Relaxed structures: GaAlNAs

In GaAlNAs, every Al atom was replaced by B, Sc or In. Each began in the structure of GaAlNAs, and the atoms and the lattice relaxed within its symmetry.

GaInNAs (P3m1), relaxed in PBEsol (VASP):
{"group": "P3m1", "cell": {"a": 3.752, "c": 6.186}, "sites": [["As", "1c", "2/3", "1/3", 0.8877], ["Ga", "1a", 0, 0, 0.0484], ["In", "1c", "2/3", "1/3", 0.4608], ["N", "1a", 0, 0, 0.363]]}

GaScNAs (P3m1), held on the lattice of GaAlNAs, relaxed in PBEsol (VASP):
{"group": "P3m1", "cell": {"a": 3.52, "c": 5.985}, "sites": [["As", "1c", "2/3", "1/3", 0.8784], ["Ga", "1a", 0, 0, 0.0615], ["N", "1a", 0, 0, 0.3833], ["Sc", "1c", "2/3", "1/3", 0.4368]]}
